Relaxed structures: HfS2

One point defect at a time was put into HfS2: S vacancy; Hf interstitial; Cu interstitial. The perfect cell has 27 atoms. Its lattice was held, and the atoms relaxed.

A neutral S vacancy in HfS2 (P-3m1), 27-atom cell, relaxed in PBE+D3(BJ):
{"group": "R3m", "cell": {"a": 10.817, "c": 17.303}, "sites": [["Hf", "9b", 0.2091, 0.4183, 0.7889], ["Hf", "9b", 0.2209, 0.1104, 0.4437], ["Hf", "9b", 0.2221, 0.4442, 0.4378], ["S", "3a", 0, 0, 0.3588], ["S", "3a", 0, 0, 0.6879], ["S", "9b", 0.1039, 0.2079, 0.8657], ["S", "9b", 0.1082, 0.2164, 0.1926], ["S", "9b", 0.1091, 0.5545, 0.1935], ["S", "18c", 0.0088, 0.3394, 0.6933]]}

A neutral Hf interstitial in HfS2 (P-3m1), 27-atom cell, relaxed in PBE+D3(BJ):
{"group": "R-3m", "cell": {"a": 10.817, "c": 17.303}, "sites": [["Hf", "3a", 0, 0, 0], ["Hf", "3b", 0, 0, 0.5], ["Hf", "6c", 0, 0, 0.1762], ["Hf", "18g", 0, 0.335, 0.5], ["S", "18h", 0.1062, 0.5531, 0.4124], ["S", "18h", 0.1091, 0.5545, 0.0836], ["S", "18h", 0.1102, 0.5551, 0.7482]]}
